Relaxed structures: TiMoS2Se2

One point defect at a time was put into TiMoS2Se2: S vacancy (next to 3 Ti); Se vacancy (next to 3 Mo); F interstitial. The perfect cell has 24 atoms. Its lattice was held, and the atoms relaxed.

TiMoS2Se2 (P3m1), relaxed in r2SCAN+D3(BJ) (VASP):
{"group": "P3m1", "cell": {"a": 3.315, "c": 12.494}, "sites": [["Mo", "1c", "2/3", "1/3", 0.2459], ["S", "1a", 0, 0, 0.1266], ["S", "1c", "2/3", "1/3", 0.6271], ["Se", "1a", 0, 0, 0.3793], ["Se", "1c", "2/3", "1/3", 0.878], ["Ti", "1a", 0, 0, 0.7432]]}

TiMoS2Se2 (P3m1), relaxed in rev-vdW-DF2 (VASP):
{"group": "P3m1", "cell": {"a": 3.311, "c": 12.47}, "sites": [["Mo", "1c", "2/3", "1/3", 0.2456], ["S", "1a", 0, 0, 0.1252], ["S", "1c", "2/3", "1/3", 0.6258], ["Se", "1a", 0, 0, 0.381], ["Se", "1c", "2/3", "1/3", 0.8797], ["Ti", "1a", 0, 0, 0.7427]]}

A neutral S vacancy (next to 3 Ti) in TiMoS2Se2 (P3m1), 24-atom cell, relaxed in r2SCAN+D3(BJ) (VASP):
{"group": "P3m1", "cell": {"a": 6.629, "c": 12.494}, "sites": [["Mo", "1a", 0, 0, 0.7524], ["Mo", "3d", 0.0001, 0.5, 0.7522], ["S", "1c", "2/3", "1/3", 0.8715], ["S", "3d", 0.1664, 0.3329, 0.8718], ["S", "3d", 0.5032, 0.0065, 0.3751], ["Se", "1a", 0, 0, 0.1762], ["Se", "1c", "2/3", "1/3", 0.6191], ["Se", "3d", 0.1664, 0.3328, 0.619], ["Se", "3d", 0.5015, 0.0029, 0.114], ["Ti", "1c", "2/3", "1/3", 0.2532], ["Ti", "3d", 0.1919, 0.3839, 0.2523]]}

A neutral S vacancy (next to 3 Ti) in TiMoS2Se2 (P3m1), 24-atom cell, relaxed in rev-vdW-DF2 (VASP):
{"group": "P3m1", "cell": {"a": 6.622, "c": 12.47}, "sites": [["Mo", "1a", 0, 0, 0.7531], ["Mo", "3d", 0.0001, 0.5001, 0.7528], ["S", "1c", "2/3", "1/3", 0.8732], ["S", "3d", 0.1665, 0.3329, 0.8737], ["S", "3d", 0.5029, 0.0057, 0.3762], ["Se", "1a", 0, 0, 0.172], ["Se", "1c", "2/3", "1/3", 0.6177], ["Se", "3d", 0.1664, 0.3328, 0.6176], ["Se", "3d", 0.5014, 0.0028, 0.1124], ["Ti", "1c", "2/3", "1/3", 0.2547], ["Ti", "3d", 0.1913, 0.3827, 0.2523]]}

A neutral Se vacancy (next to 3 Mo) in TiMoS2Se2 (P3m1), 24-atom cell, relaxed in r2SCAN+D3(BJ) (VASP):
{"group": "P3m1", "cell": {"a": 6.629, "c": 12.494}, "sites": [["Mo", "1b", "1/3", "2/3", 0.7541], ["Mo", "3d", 0.3293, 0.1646, 0.7532], ["S", "1a", 0, 0, 0.87], ["S", "1b", "1/3", "2/3", 0.3734], ["S", "3d", 0.3339, 0.1669, 0.3742], ["S", "3d", 0.5034, 0.0069, 0.8725], ["Se", "1b", "1/3", "2/3", 0.1225], ["Se", "3d", 0.0025, 0.5013, 0.6202], ["Se", "3d", 0.3325, 0.1663, 0.1232], ["Ti", "1a", 0, 0, 0.26], ["Ti", "3d", 0.5001, 0.0002, 0.2571]]}

A neutral Se vacancy (next to 3 Mo) in TiMoS2Se2 (P3m1), 24-atom cell, relaxed in rev-vdW-DF2 (VASP):
{"group": "P3m1", "cell": {"a": 6.622, "c": 12.47}, "sites": [["Mo", "1b", "1/3", "2/3", 0.7549], ["Mo", "3d", 0.3285, 0.1642, 0.7537], ["S", "1a", 0, 0, 0.8723], ["S", "1b", "1/3", "2/3", 0.374], ["S", "3d", 0.3345, 0.1672, 0.3751], ["S", "3d", 0.5036, 0.0073, 0.8739], ["Se", "1b", "1/3", "2/3", 0.1202], ["Se", "3d", 0.0025, 0.5013, 0.6187], ["Se", "3d", 0.3321, 0.1661, 0.1211], ["Ti", "1a", 0, 0, 0.2612], ["Ti", "3d", 0.5001, 0.0002, 0.257]]}

A neutral F interstitial in TiMoS2Se2 (P3m1), 24-atom cell, relaxed in r2SCAN+D3(BJ) (VASP):
25
Lattice="6.6291 0 0 -3.3146 5.741 0 0 0 12.4936" pbc="T T T"
Se -0.57 4.059 1.156
Se 3.752 4.059 1.156
Se 4.906 0.977 1.406
Se 1.591 1.371 1.791
F 1.591 4.282 2.651
Ti 4.906 2.797 3.126
Ti -0.06 5.637 3.116
Ti 3.242 5.637 3.116
Ti 1.591 2.69 3.894
S 4.906 0.877 4.566
S -0.219 3.74 4.722
S 3.401 3.74 4.722
S 1.591 0.62 4.817
Se 1.591 2.846 7.667
Se 4.906 2.84 7.66
Se -0.061 5.714 7.66
Se 3.243 5.714 7.66
Mo 1.591 0.933 9.322
Mo 4.906 0.928 9.321
Mo -0.067 3.804 9.324
Mo 3.249 3.804 9.324
S 4.906 2.833 10.798
S 1.591 2.851 10.822
S -0.067 5.724 10.813
S 3.249 5.724 10.813

A neutral F interstitial in TiMoS2Se2 (P3m1), 24-atom cell, relaxed in rev-vdW-DF2 (VASP):
25
Lattice="6.6217 0 0 -3.3109 5.7346 0 0 0 12.4702" pbc="T T T"
Se -0.552 4.063 1.133
Se 3.731 4.063 1.133
Se 4.9 0.983 1.381
Se 1.589 1.375 1.77
F 1.589 4.282 2.643
Ti 4.9 2.799 3.124
Ti -0.062 5.629 3.118
Ti 3.241 5.629 3.118
Ti 1.589 2.678 3.892
S 4.9 0.881 4.576
S -0.217 3.739 4.737
S 3.396 3.739 4.737
S 1.589 0.614 4.829
Se 1.589 2.84 7.631
Se 4.9 2.834 7.622
Se -0.061 5.705 7.622
Se 3.239 5.705 7.622
Mo 1.589 0.929 9.305
Mo 4.9 0.924 9.303
Mo -0.067 3.797 9.308
Mo 3.245 3.797 9.308
S 1.589 2.845 10.819
S 4.9 2.825 10.794
S -0.066 5.716 10.808
S 3.244 5.716 10.808
